Relaxed structures: Pb6SnSe7

One point defect at a time was put into Pb6SnSe7: Pb-on-Se antisite (site 1 of 4); Pb-on-Se antisite (site 2 of 4). The perfect cell has 42 atoms. Its lattice was held, and the atoms relaxed.

Pb6SnSe7 (C2/m), relaxed in r2SCAN:
{"group": "C2/m", "cell": {"a": 7.539, "b": 4.352, "c": 25.009, "beta": 95.77}, "sites": [["Pb", "4i", 0.072, 0, 0.2158], ["Pb", "4i", 0.1426, 0.5, 0.9281], ["Pb", "4i", 0.2133, 0, 0.6403], ["Se", "2a", 0, 0, 0], ["Se", "4i", 0.0707, 0.5, 0.7122], ["Se", "4i", 0.144, 0, 0.4321], ["Se", "4i", 0.2146, 0.5, 0.1439], ["Sn", "2d", 0, 0.5, 0.5]]}

Pb6SnSe7 (C2/m), relaxed in PBEsol:
{"group": "C2/m", "cell": {"a": 7.445, "b": 4.298, "c": 24.704, "beta": 95.77}, "sites": [["Pb", "4i", 0.072, 0, 0.2158], ["Pb", "4i", 0.1427, 0.5, 0.9281], ["Pb", "4i", 0.2133, 0, 0.6402], ["Se", "2a", 0, 0, 0], ["Se", "4i", 0.0707, 0.5, 0.7121], ["Se", "4i", 0.144, 0, 0.4322], ["Se", "4i", 0.2146, 0.5, 0.1439], ["Sn", "2d", 0, 0.5, 0.5]]}

Pb6SnSe7 (C2/m), relaxed in r2SCAN+rVV10:
{"group": "C2/m", "cell": {"a": 7.493, "b": 4.326, "c": 24.862, "beta": 95.77}, "sites": [["Pb", "4i", 0.072, 0, 0.2158], ["Pb", "4i", 0.1427, 0.5, 0.9281], ["Pb", "4i", 0.2133, 0, 0.6403], ["Se", "2a", 0, 0, 0], ["Se", "4i", 0.0707, 0.5, 0.7122], ["Se", "4i", 0.1441, 0, 0.4321], ["Se", "4i", 0.2146, 0.5, 0.1439], ["Sn", "2d", 0, 0.5, 0.5]]}

A neutral Pb-on-Se antisite (site 1 of 4) in Pb6SnSe7 (C2/m), 42-atom cell, relaxed in r2SCAN:
42
Lattice="6.5287 -3.7693 0 6.5287 3.7693 0 -2.1762 1.2564 24.8829" pbc="T T T"
Se 6.51 -3.759 0.03
Se 4.345 0 0.061
Se 8.701 0.007 0.061
Pb 2.18 -1.259 1.79
Pb 6.526 -1.254 1.817
Pb 4.349 2.514 1.817
Se 4.336 -2.503 3.604
Se 2.172 1.254 3.615
Se 6.528 1.262 3.615
Pb -0.002 0.001 5.378
Pb 4.352 0.002 5.379
Pb 8.703 0 5.379
Se 2.173 -1.254 7.174
Se 6.528 -1.255 7.177
Se 4.35 2.513 7.177
Pb 4.353 -2.513 8.951
Pb 2.175 1.257 8.952
Pb 6.528 1.257 8.952
Se 0.003 -0.002 10.747
Se 4.357 -0.002 10.749
Se 8.708 -0.003 10.749
Sn 2.176 -1.256 12.436
Sn 6.53 -1.253 12.434
Sn 4.351 2.51 12.434
Se 4.371 -2.523 14.105
Se 2.177 1.253 14.094
Se 6.532 1.257 14.094
Pb -0.001 0.001 15.931
Pb 4.354 -0.002 15.906
Pb 8.708 -0.001 15.906
Se 2.193 -1.266 17.685
Se 6.532 -1.268 17.65
Se 4.364 2.516 17.65
Pb 4.302 -2.483 19.475
Pb 6.51 1.203 19.505
Pb 2.213 1.299 19.505
Pb 0.002 -0.001 21.293
Se 4.343 -0.015 21.303
Se 8.713 0.015 21.303
Pb 2.227 -1.286 23.133
Pb 6.544 -1.207 23.099
Pb 4.317 2.475 23.099

A neutral Pb-on-Se antisite (site 1 of 4) in Pb6SnSe7 (C2/m), 42-atom cell, relaxed in PBEsol:
42
Lattice="6.4475 -3.7225 0 6.4475 3.7225 0 -2.1492 1.2408 24.5795" pbc="T T T"
Se 6.441 -3.718 0.035
Se 4.298 0.003 0.054
Se 8.594 -0.002 0.054
Pb 2.151 -1.242 1.769
Pb 6.447 -1.242 1.796
Pb 4.299 2.483 1.796
Se 4.286 -2.474 3.562
Se 2.148 1.233 3.571
Se 6.454 1.246 3.571
Pb -0.003 0.002 5.313
Pb 4.301 0 5.314
Pb 8.598 -0.002 5.314
Se 2.148 -1.24 7.088
Se 6.448 -1.237 7.091
Se 4.296 2.479 7.091
Pb 4.299 -2.482 8.843
Pb 2.149 1.241 8.845
Pb 6.447 1.241 8.845
Se -0.002 0.001 10.619
Se 4.302 0 10.62
Se 8.598 -0.004 10.62
Sn 2.152 -1.243 12.284
Sn 6.448 -1.237 12.282
Sn 4.295 2.48 12.282
Se 4.311 -2.489 13.928
Se 2.143 1.236 13.921
Se 6.448 1.249 13.921
Pb 0 0 15.733
Pb 4.297 -0.002 15.709
Pb 8.598 0.003 15.709
Se 6.449 -1.243 17.442
Se 4.301 2.481 17.442
Se 2.155 -1.244 17.464
Pb 4.246 -2.452 19.238
Pb 6.434 1.178 19.255
Pb 2.197 1.284 19.255
Pb 0.003 -0.001 21.036
Se 4.292 -0.01 21.042
Se 8.602 0.011 21.042
Pb 2.202 -1.271 22.848
Pb 6.457 -1.18 22.827
Pb 4.25 2.442 22.827

A neutral Pb-on-Se antisite (site 2 of 4) in Pb6SnSe7 (C2/m), 42-atom cell, relaxed in r2SCAN:
42
Lattice="6.5287 -3.7693 0 6.5287 3.7693 0 -2.1762 1.2564 24.8829" pbc="T T T"
Se 6.524 -3.767 0.005
Se 4.35 0.006 0.011
Se 8.699 -0.001 0.011
Pb 2.176 -1.256 1.819
Pb 6.53 -1.255 1.821
Pb 4.352 2.511 1.821
Se 4.351 -2.512 3.575
Se 2.177 1.258 3.573
Se 6.527 1.255 3.573
Pb 0 0 5.391
Pb 4.354 -0.001 5.391
Pb 8.707 -0.001 5.391
Se 2.179 -1.258 7.149
Se 6.531 -1.258 7.135
Se 4.355 2.512 7.135
Pb 4.356 -2.515 8.964
Pb 6.525 1.25 8.965
Pb 2.18 1.262 8.965
Se 0.033 -0.019 10.716
Se 4.333 -0.015 10.705
Se 8.708 0.024 10.705
Sn 6.533 -1.26 12.416
Sn 4.357 2.511 12.416
Sn 2.172 -1.254 12.514
Se 4.333 -2.502 14.035
Se 2.174 1.216 14.016
Se 6.563 1.278 14.016
Pb -0.084 0.049 15.936
Pb 8.697 -0.087 15.955
Pb 4.424 0.05 15.955
Pb 2.171 -1.254 17.634
Se 6.522 -1.263 17.7
Se 4.355 2.522 17.7
Pb 4.365 -2.52 19.581
Pb 6.522 1.247 19.564
Pb 2.181 1.267 19.564
Se -0.006 0.004 21.315
Se 4.341 -0.003 21.336
Se 8.702 0.011 21.336
Pb 2.182 -1.26 23.128
Pb 6.527 -1.254 23.139
Pb 4.35 2.513 23.139

A neutral Pb-on-Se antisite (site 2 of 4) in Pb6SnSe7 (C2/m), 42-atom cell, relaxed in PBEsol:
42
Lattice="6.4475 -3.7225 0 6.4475 3.7225 0 -2.1492 1.2408 24.5795" pbc="T T T"
Se 6.44 -3.718 0.02
Se 4.298 -0.004 0.026
Se 8.6 0.002 0.026
Pb 2.148 -1.24 1.779
Pb 6.45 -1.241 1.781
Pb 4.3 2.48 1.781
Se 4.298 -2.481 3.547
Se 2.15 1.244 3.548
Se 6.445 1.238 3.548
Pb 0.001 -0.001 5.31
Pb 4.298 -0.001 5.311
Pb 8.597 0 5.311
Se 2.148 -1.24 7.081
Se 6.449 -1.24 7.068
Se 4.299 2.48 7.068
Pb 4.305 -2.485 8.842
Pb 2.149 1.25 8.842
Pb 6.44 1.236 8.842
Se 0.025 -0.014 10.606
Se 4.276 -0.014 10.599
Se 8.598 0.026 10.599
Sn 2.147 -1.24 12.318
Sn 6.447 -1.243 12.262
Sn 4.3 2.483 12.262
Se 4.286 -2.475 13.891
Se 2.149 1.223 13.879
Se 6.463 1.25 13.879
Pb 8.59 -0.079 15.727
Pb -0.069 0.04 15.712
Pb 4.364 0.045 15.727
Pb 2.147 -1.24 17.449
Se 6.444 -1.248 17.498
Se 4.303 2.488 17.498
Pb 4.335 -2.503 19.314
Pb 6.414 1.214 19.304
Pb 2.156 1.284 19.304
Se -0.004 0.002 21.07
Se 4.298 0.002 21.085
Se 8.595 -0.001 21.085
Pb 2.152 -1.243 22.824
Pb 6.447 -1.243 22.838
Pb 4.299 2.483 22.838

A neutral Pb-on-Se antisite (site 2 of 4) in Pb6SnSe7 (C2/m), 42-atom cell, relaxed in r2SCAN+rVV10:
42
Lattice="6.489 -3.7464 0 6.489 3.7464 0 -2.163 1.2488 24.736" pbc="T T T"
Se 6.485 -3.744 0.017
Se 4.325 0.002 0.022
Se 8.649 0 0.022
Pb 2.162 -1.248 1.794
Pb 6.49 -1.248 1.796
Pb 4.326 2.497 1.796
Se 4.325 -2.497 3.566
Se 6.487 1.247 3.566
Se 2.164 1.251 3.566
Pb 0.001 0 5.348
Pb 4.326 -0.001 5.348
Pb 8.653 0 5.348
Se 2.164 -1.25 7.123
Se 6.491 -1.249 7.108
Se 4.328 2.496 7.108
Pb 4.332 -2.501 8.902
Pb 6.483 1.243 8.903
Pb 2.165 1.257 8.903
Se 0.03 -0.017 10.668
Se 4.305 -0.015 10.66
Se 8.654 0.026 10.66
Sn 6.49 -1.251 12.341
Sn 4.329 2.498 12.341
Sn 2.161 -1.248 12.418
Se 4.305 -2.485 13.967
Se 2.162 1.212 13.952
Se 6.52 1.268 13.952
Pb 8.644 -0.078 15.844
Pb -0.07 0.041 15.83
Pb 4.39 0.046 15.844
Pb 2.161 -1.248 17.54
Se 6.484 -1.255 17.608
Se 4.329 2.505 17.608
Pb 4.345 -2.508 19.442
Pb 6.474 1.234 19.43
Pb 2.168 1.269 19.43
Se -0.003 0.002 21.201
Se 4.319 -0.002 21.217
Se 8.65 0.007 21.217
Pb 2.166 -1.251 22.975
Pb 6.487 -1.249 22.985
Pb 4.325 2.499 22.985
